Computed properties of Ir3Pb4 (R-3m)

Ir3Pb4 was derived from Ir3Sn4 (R-3m) by replacing Sn by Pb.

How was it computed?
r2SCAN: meta-GGA DFT (VASP), gave the structure
PBEsol: plane-wave DFT (VASP), relaxed for itself
MACE-MPA-0: machine-learned potential, relaxed for itself
optPBE-vdW: plane-wave DFT (VASP), relaxed for itself

Computing times, on virtual CPUs of a shared AMD EPYC server
Method | k-points | One run
r2SCAN (VASP) | 11×11×11 | not given
r2SCAN (GPAW) | 11×11×11 | 41 min on 8 CPUs
PBEsol (VASP) | 11×11×11 | not given
optPBE-vdW (VASP) | 11×11×11 | not given
MACE-MPA-0 | n/a | under 1 s on 1 CPU
One run is the wall time to compute the 7-atom cell from scratch, at fixed geometry with those k-points, plus any analysis of its bands, orbitals and charges, which differs between methods.

optPBE-vdW is a nonlocal van der Waals functional whose exchange was fitted to molecular dimers. The density of states is a broadened average over interpolated bands, and can be 20% or more from the value at the Fermi level itself.

What does the calculation predict?
Property | r2SCAN | PBEsol | MACE-MPA-0 | optPBE-vdW
Formation energy (eV/atom) | 0.158 | 0.257 | 0.216 | 0.237
Volume per atom (Å³) | 22.61 | 22.17 | 22.97 | 23.65
Bulk modulus (GPa) | n/a | n/a | 113 | n/a
Density of states at E_F (states/eV per atom) | 0.50 | 0.53 | n/a | 0.61

It has no band gap in r2SCAN, and the states at the Fermi level are mainly Ir d.

What is known of its stability?
At 0 K, MACE-MPA-0 finds no imaginary vibration in a supercell of 28 atoms. In r2SCAN it is unstable against its elements.

Where are the atoms?
Trigonal, R-3m (No. 166, hexagonal axes), with a = 4.314 Å, c = 29.466 Å
Pb 6c (0, 0, 0.2013), 6c (0, 0, 0.3783)
Ir 3a (0, 0, 0), 6c (0, 0, 0.0925)